Relaxed structures: TiCo

In TiCo, every Co atom was replaced by Rh, Pd, Ag or In. Each began in the structure of TiCo, and the atoms and the lattice relaxed within its symmetry.

TiCo (Pm-3m), spin-polarized, relaxed in r2SCAN (VASP):
{"group": "Pm-3m", "cell": {"a": 2.987}, "sites": [["Co", "1b", 0.5, 0.5, 0.5], ["Ti", "1a", 0, 0, 0]]}

TiRh (P4/mmm), unstable to distortion according to a learned potential, relaxed in PBEsol (VASP) (doubtful: the cell's symmetry or starting geometry may have kept it from a lower structure):
{"group": "P4/mmm", "cell": {"a": 3.142, "c": 2.928}, "sites": [["Rh", "1d", 0.5, 0.5, 0.5], ["Ti", "1a", 0, 0, 0]]}

TiAg (Pm-3m), spin-polarized, unstable to distortion according to a learned potential, relaxed in r2SCAN (VASP):
{"group": "Pm-3m", "cell": {"a": 3.269}, "sites": [["Ag", "1b", 0.5, 0.5, 0.5], ["Ti", "1a", 0, 0, 0]]}

TiIn (P4/mmm), unstable to distortion according to a learned potential, relaxed in r2SCAN (VASP) (doubtful: the cell's symmetry or starting geometry may have kept it from a lower structure):
{"group": "P4/mmm", "cell": {"a": 3.585, "c": 2.981}, "sites": [["In", "1d", 0.5, 0.5, 0.5], ["Ti", "1a", 0, 0, 0]]}

TiIn (P4/mmm), unstable to distortion according to a learned potential, relaxed in PBEsol (VASP) (doubtful: the cell's symmetry or starting geometry may have kept it from a lower structure):
{"group": "P4/mmm", "cell": {"a": 3.547, "c": 2.956}, "sites": [["In", "1d", 0.5, 0.5, 0.5], ["Ti", "1a", 0, 0, 0]]}

TiAg (Pm-3m), held on the lattice of TiCo, relaxed in r2SCAN (VASP):
{"group": "Pm-3m", "cell": {"a": 2.987}, "sites": [["Ag", "1b", 0.5, 0.5, 0.5], ["Ti", "1a", 0, 0, 0]]}

TiAg (Pm-3m), held on the lattice of TiCo, relaxed in PBEsol (VASP):
{"group": "Pm-3m", "cell": {"a": 2.937}, "sites": [["Ag", "1b", 0.5, 0.5, 0.5], ["Ti", "1a", 0, 0, 0]]}
